Cs2Fe2IBr5 (Cm)

Cs2Fe2IBr5 was derived from CsFeBr3 (C2/m) by replacing 16.7% of the Br by I in an ordered pattern.

How was it computed?
Structure relaxed by PBEsol in our DFT code. Also run on that structure: the hybrid HSE06 (VASP).

Computing times, on virtual CPUs of a shared AMD EPYC server
Method | k-points | One run
PBEsol (our DFT code) | 3×3×4 | 76 s on 1 CPU
r2SCAN (our DFT code) | 3×3×4 | 2 min on 1 CPU
SCAN+rVV10 (VASP) | 3×3×4 | not given
HSE06 (VASP) | 2×2×2 | not given
PBEsol+DMFT (w2dynamics) | 6×4×4 | not given
One run is the wall time to compute the 10-atom cell from scratch, at fixed geometry with those k-points, plus any analysis of its bands, orbitals and charges, which differs between methods. DMFT's k-points and times are for primitive cells, which can have fewer atoms, and one run covers its bands and all the iterations of its loop.

Spin-orbit coupling is left out of the properties listed below, though the crystal holds I. The formation energy's elemental references include the Br2 molecule and the I2 molecule. Bulk Cs2Fe2IBr5 was computed with parallel spins. At its relaxed geometry under PBEsol, the lower of two antiparallel starts ends within 15 meV per magnetic atom, so the true order is left open.

Where are the atoms?
{"space_group": "Cm (No. 8)", "abc_angstrom": [12.419, 9.441, 6.012], "angles": [90, 94.07, 90], "sites": [["Fe", "4b", 0.0013, 0.3578, 0.9973], ["I", "2a", 0.3842, 0, 0.2535], ["Br", "2a", 0.612, 0, 0.7727], ["Br", "4b", 0.1169, 0.2131, 0.2338], ["Br", "4b", 0.3861, 0.287, 0.7595], ["Cs", "2a", 0.1663, 0, 0.745], ["Cs", "2a", 0.8289, 0, 0.2474]]}

What does the calculation predict?
Property | PBEsol | HSE06
Band gap (eV) | 0.11 | 2.59
Formation energy (eV/atom) | −1.085 | n/a
Spin moment per atom (μB) | 0.80 | 0.80
Volume per atom (Å³) | 35.15 | n/a

The PBEsol gap is so narrow that the bands may be crossed or inverted. The machine-learned potential SevenNet-l3i5 disagrees on the volume per atom, giving 42.41 Å³. The hybrid HISS in our DFT code has no result, as it relaxes the crystal to another structure. Dynamical mean-field theory (PBEsol+DMFT in w2dynamics; U = 7.2 eV and J = 0.82 eV on Fe d; a static U of 3 eV on Br p and 3 eV on I p) describes the paramagnet at 600 K. Such results depend on U and J, and a gap is typically 0.6 eV off. The paramagnet is an insulator, whose states are 78% Fe d just below the gap and 89% just above. It has a gap of about 2.5 eV and unscreened d moments of up to 3.8 μB.

What is known of its stability?
At 0 K, PBEsol finds no imaginary vibration at the zone centre, though r2SCAN in our DFT code finds it unstable, with imaginary vibration at the zone centre (down to 355i cm⁻¹).